Relaxed structures: LiB6C

One point defect at a time was put into LiB6C: B vacancy (site 2 of 5); B vacancy (site 3 of 5). The perfect cell has 64 atoms. Its lattice was held, and the atoms relaxed.

LiB6C (Amm2), relaxed in r2SCAN:
{"group": "Amm2", "cell": {"a": 4.693, "b": 8.987, "c": 5.635}, "sites": [["B", "4c", 0.3166, 0, 0.4233], ["B", "4c", 0.3171, 0, 0.9379], ["B", "4e", 0.5, 0.169, 0.5184], ["B", "4e", 0.5, 0.1694, 0.8432], ["B", "8f", 0.1937, 0.0978, 0.6799], ["C", "4c", 0.146, 0, 0.1819], ["Li", "4d", 0, 0.206, 0.0013]]}

A neutral B vacancy (site 2 of 5) in LiB6C (Amm2), 64-atom cell, spin-polarized, relaxed in r2SCAN:
63
Lattice="4.6931 0 5.6355 4.6931 0 -5.6355 0 8.987 0" pbc="T T T"
C 4.027 4.494 -3.853
C 5.397 4.494 -3.853
B 3.827 0.879 -3.804
B 5.661 0.941 -3.825
B 5.661 8.046 -3.825
B 3.827 8.108 -3.804
Li 4.768 2.639 -2.808
Li 4.768 6.348 -2.808
B 3.22 4.494 -2.485
B 6.197 4.494 -2.473
B 3.214 0 -2.374
B 7.061 2.986 -1.951
B 7.061 6.001 -1.951
B 2.36 2.979 -1.948
B 2.36 6.008 -1.948
C 4.028 0 -1.024
B 0.922 3.616 -1.027
B 3.8 3.619 -1.032
B 5.619 3.617 -1.018
B 8.491 3.615 -1.017
B 0.922 5.371 -1.027
B 3.8 5.368 -1.032
B 5.619 5.37 -1.018
B 8.491 5.372 -1.017
C 5.339 0 -0.843
B 2.364 2.979 -0.139
B 7.049 2.969 -0.107
B 2.364 6.008 -0.139
B 7.049 6.018 -0.107
Li 4.69 1.89 0.019
Li 9.364 1.852 -0.024
Li 4.69 7.097 0.019
Li 9.364 7.135 -0.024
B 3.178 0 0.344
B 1.438 0 0.364
B 6.189 0 0.428
B 7.888 0 0.386
B 1.503 4.494 0.419
B 3.221 4.494 0.418
B 6.192 4.494 0.424
B 7.915 4.494 0.425
B 2.374 1.537 0.826
B 2.374 7.45 0.826
B 7.046 1.53 0.915
B 7.046 7.457 0.915
B 3.733 0.912 1.806
C 4.019 4.494 1.782
C 5.389 4.494 1.782
B 3.733 8.075 1.806
B 5.58 0.881 1.851
B 5.58 8.106 1.851
B 2.337 1.615 2.625
B 2.337 7.372 2.625
B 7.046 1.521 2.737
B 7.046 7.466 2.737
Li 4.641 2.657 2.807
Li 4.641 6.33 2.807
B 3.026 0 3.225
B 3.221 4.494 3.166
B 6.194 4.494 3.153
B 6.153 0 3.282
C 3.887 0 4.599
C 5.274 0 4.608

A neutral B vacancy (site 2 of 5) in LiB6C (Amm2), 64-atom cell, spin-polarized, relaxed in PBEsol:
63
Lattice="4.685 0 5.6272 4.685 0 -5.6272 0 8.9588 0" pbc="T T T"
B 3.822 0.881 -3.807
B 5.639 0.925 -3.838
C 4.016 4.479 -3.85
C 5.39 4.479 -3.848
B 5.639 8.034 -3.838
B 3.822 8.077 -3.807
Li 4.773 2.627 -2.813
Li 4.773 6.331 -2.813
B 3.216 4.479 -2.481
B 6.184 4.479 -2.468
B 3.211 0 -2.386
B 2.355 2.969 -1.944
B 7.044 2.974 -1.945
B 2.355 5.99 -1.944
B 7.044 5.984 -1.945
C 4.038 0 -1.046
B 0.918 3.602 -1.028
B 3.793 3.604 -1.034
B 5.606 3.602 -1.018
B 8.475 3.601 -1.017
B 0.918 5.357 -1.028
B 3.793 5.354 -1.034
B 5.606 5.357 -1.018
B 8.475 5.357 -1.017
C 5.334 0 -0.826
B 2.358 2.971 -0.138
B 7.036 2.961 -0.109
B 2.358 5.987 -0.138
B 7.036 5.997 -0.109
Li 4.671 1.908 0.047
Li 4.671 7.051 0.047
B 1.444 0 0.347
B 3.181 0 0.353
B 6.192 0 0.43
B 7.884 0 0.387
B 1.496 4.479 0.415
B 3.215 4.479 0.413
B 6.178 4.479 0.421
B 7.901 4.479 0.421
B 2.363 1.531 0.832
B 2.363 7.427 0.832
B 7.036 1.529 0.912
B 7.036 7.43 0.912
B 3.727 0.904 1.815
B 5.57 0.883 1.848
C 4.006 4.479 1.778
C 5.381 4.479 1.779
B 3.727 8.055 1.815
B 5.57 8.076 1.848
B 2.324 1.596 2.636
B 2.324 7.363 2.636
B 7.038 1.517 2.727
B 7.038 7.441 2.727
Li 4.625 2.646 2.808
Li 4.625 6.312 2.808
B 6.18 4.479 3.149
B 3.004 0 3.244
B 3.215 4.479 3.162
B 6.154 0 3.271
C 3.889 0 4.59
C 5.278 0 4.592
Li 4.67 1.845 5.601
Li 4.67 7.114 5.601

A neutral B vacancy (site 3 of 5) in LiB6C (Amm2), 64-atom cell, spin-polarized, relaxed in r2SCAN:
63
Lattice="4.6931 0 5.6355 4.6931 0 -5.6355 0 8.987 0" pbc="T T T"
B 3.78 0.882 -3.824
B 5.594 0.886 -3.832
C 4 4.505 -3.848
C 5.384 4.486 -3.83
B 3.772 8.108 -3.821
B 5.572 8.099 -3.833
Li 4.688 2.682 -2.832
Li 4.677 6.282 -2.807
B 3.202 4.495 -2.466
B 6.172 4.475 -2.47
B 3.207 -0.001 -2.379
B 6.169 0.031 -2.369
B 7.04 2.984 -1.953
B 2.347 2.97 -1.934
B 2.347 6.006 -1.916
C 5.377 0.003 -1.009
B 0.907 3.608 -1.01
B 3.786 3.608 -1.01
B 5.596 3.62 -1.021
B 8.483 3.62 -1.021
B 0.911 5.361 -0.997
B 3.782 5.361 -0.997
B 5.588 5.36 -1.016
B 8.492 5.36 -1.016
C 4.011 8.982 -1.021
B 2.347 2.964 -0.106
B 7.04 2.982 -0.114
B 2.347 5.984 -0.095
B 7.04 6.023 -0.142
Li 4.723 1.88 -0.002
Li 9.357 1.88 -0.002
Li 4.817 7.083 -0.031
Li 9.262 7.083 -0.031
B 1.485 8.975 0.346
B 3.209 8.975 0.346
B 6.183 0.004 0.362
B 7.896 0.004 0.362
B 1.489 4.47 0.444
B 3.204 4.47 0.444
B 6.175 4.499 0.424
B 7.904 4.499 0.424
B 2.347 1.498 0.892
B 7.04 1.531 0.886
B 2.347 7.443 0.864
B 7.04 7.456 0.88
B 3.792 0.886 1.803
B 5.606 0.882 1.811
C 4.002 4.486 1.805
C 5.387 4.505 1.788
B 3.814 8.099 1.802
B 5.614 8.108 1.815
B 2.347 7.686 2.584
B 2.347 1.538 2.709
B 7.04 1.523 2.72
B 7.04 7.46 2.731
Li 4.699 2.682 2.803
Li 4.709 6.282 2.829
B 3.214 4.475 3.165
B 6.184 4.495 3.169
B 3.217 0.031 3.267
B 6.179 -0.001 3.256
C 4.009 0.003 4.626
C 5.375 8.982 4.615

A neutral B vacancy (site 3 of 5) in LiB6C (Amm2), 64-atom cell, spin-polarized, relaxed in PBEsol:
63
Lattice="4.685 0 5.6272 4.685 0 -5.6272 0 8.9588 0" pbc="T T T"
B 3.775 0.881 -3.818
B 5.584 0.882 -3.825
C 3.99 4.495 -3.844
C 5.378 4.474 -3.827
B 3.768 8.08 -3.814
B 5.566 8.069 -3.824
Li 4.679 2.674 -2.83
Li 4.673 6.265 -2.803
B 3.197 4.483 -2.464
B 6.159 4.463 -2.468
B 3.202 0 -2.377
B 6.159 0.025 -2.367
B 7.027 2.976 -1.95
B 2.342 2.962 -1.932
B 2.342 5.99 -1.913
C 5.372 0.003 -1.007
B 0.906 3.595 -1.011
B 3.779 3.595 -1.011
B 5.586 3.608 -1.022
B 8.469 3.608 -1.022
B 0.909 5.348 -0.998
B 3.776 5.348 -0.998
B 5.576 5.348 -1.017
B 8.479 5.348 -1.017
C 4.002 8.952 -1.018
B 2.342 2.953 -0.108
B 7.027 2.977 -0.117
B 2.342 5.966 -0.097
B 7.027 6.007 -0.144
Li 4.712 1.872 -0.002
Li 9.343 1.872 -0.002
Li 4.803 7.062 -0.026
Li 9.252 7.062 -0.026
B 1.481 8.945 0.349
B 3.204 8.945 0.349
B 6.171 0.004 0.365
B 7.884 0.004 0.365
B 1.486 4.457 0.439
B 3.199 4.457 0.439
B 6.164 4.489 0.418
B 7.891 4.489 0.418
B 2.342 1.491 0.893
B 7.027 1.528 0.886
B 2.342 7.418 0.869
B 7.027 7.434 0.88
B 3.786 0.882 1.802
B 5.595 0.881 1.809
C 3.992 4.474 1.8
C 5.38 4.495 1.783
B 3.804 8.069 1.803
B 5.602 8.08 1.813
B 2.342 7.632 2.599
B 2.342 1.53 2.705
B 7.027 1.519 2.716
B 7.027 7.439 2.725
Li 4.691 2.674 2.797
Li 4.697 6.265 2.825
B 3.211 4.463 3.159
B 6.173 4.483 3.164
B 3.211 0.025 3.26
B 6.168 0 3.25
C 3.998 0.003 4.62
C 5.368 8.952 4.609
